Relaxed structures: TiC

Films of TiC with (110) faces were cut to different thicknesses. Each has the bulk's composition, and bare surfaces. The in-plane lattice was held at the bulk's, and all atoms relaxed.

The (110) surface of TiC (Fm-3m), 9.2 Å film, relaxed in PBE (VASP):
12
Lattice="3.0648 0 0 0 4.3342 0 0 0 20.662" pbc="T T F"
C 1.532 0 6.532
Ti 1.532 2.167 6.654
Ti 0 0 7.988
C 0 2.167 7.978
C 1.532 0 9.585
Ti 1.532 2.167 9.619
Ti 0 0 11.043
C 0 2.167 11.076
C 1.532 0 12.683
Ti 1.532 2.167 12.674
Ti 0 0 14.008
C 0 2.167 14.13
